Computed properties of Cs2LiIrCl6 (P-3m1)

Cs2LiIrCl6 was built from Cs2NaIrCl6 (P-3m1) by replacing Na by Li.

Method
r2SCAN: meta-GGA DFT (our DFT code), gave the structure
G0W0@HSE06: many-body GW (VASP), at the r2SCAN geometry
PBEsol: plane-wave DFT (our DFT code), relaxed for itself
mBJ: DFT with a model potential (VASP), at the r2SCAN geometry

Computing times, on virtual CPUs of a shared AMD EPYC server
Method | k-points | One run
r2SCAN (our DFT code) | 4×4×4 | 28 s on 1 CPU
PBEsol (our DFT code) | 4×4×4 | 15 s on 1 CPU
mBJ (VASP) | 4×4×4 | not given
HISS (our DFT code) | 2×2×2 | 34 s on 1 CPU
HSE06 (VASP) | 2×2×2 | not given
G0W0@HSE06 (VASP) | 2×2×2 | not given
evGW0@r2SCAN (VASP) | 2×2×2 | not given
G0W0+BSE (VASP) | 4×4×4 | not given
One run is the wall time to compute the 10-atom cell from scratch, at fixed geometry with those k-points, plus any analysis of its bands, orbitals and charges, which differs between methods. The time of a method with +BSE in its name includes its semilocal bands and screening, but not the run whose gap it borrows.

The G0W0@HSE06 gap is rough, as its basis and k-mesh aren't fully converged. Spin-orbit coupling is left out of the properties listed below, though the crystal holds Ir.

Structure
The crystal is trigonal, P-3m1 (No. 164), with a = 7.228 Å, c = 6.061 Å. Its sites are Li 1a (0, 0, 0); Cl 6i (0.1536, 0.3072, 0.272); Cs 2d (2/3, 1/3, 0.254); Ir 1b (0, 0, 1/2).

Properties
Property | Method and value
Band gap (eV) | r2SCAN gives 2.40, G0W0@HSE06 gives 5.00, PBEsol gives 1.97, mBJ gives 2.83
Formation energy (eV/atom) | r2SCAN gives −1.695, PBEsol gives −1.499
Volume per atom (Å³) | r2SCAN gives 27.42, PBEsol gives 26.51
Mean static permittivity | r2SCAN gives 6.5, PBEsol gives 7.3
Bulk modulus (GPa) | PBEsol gives 13
Long-wavelength refractive index | r2SCAN gives 1.73, PBEsol gives 1.80
Shear modulus (GPa) | PBEsol gives 7

In r2SCAN the gap is nearly direct; the valence edge is mainly Ir d and Cl p; the conduction edge is mainly Ir d and Cl p. The self-consistent evGW0@r2SCAN in the program VASP gives a band gap of 5.12 eV. Excitons were added by the Bethe-Salpeter equation (G0W0+BSE, in VASP), on r2SCAN bands moved rigidly to the gap of G0W0@HSE06. In tests, such excitons' binding energies lay 10 to 90% above those of published calculations. The ions are held still. In a polar crystal their screening weakens the real binding, at times severalfold if it is well under 1 eV. In G0W0+BSE, the lowest direct exciton's binding energy is 2.88 eV. The binding energy counts from the smallest direct gap, and that exciton is dark or weak.

Stability
At 0 K, r2SCAN finds no imaginary vibration at the zone centre.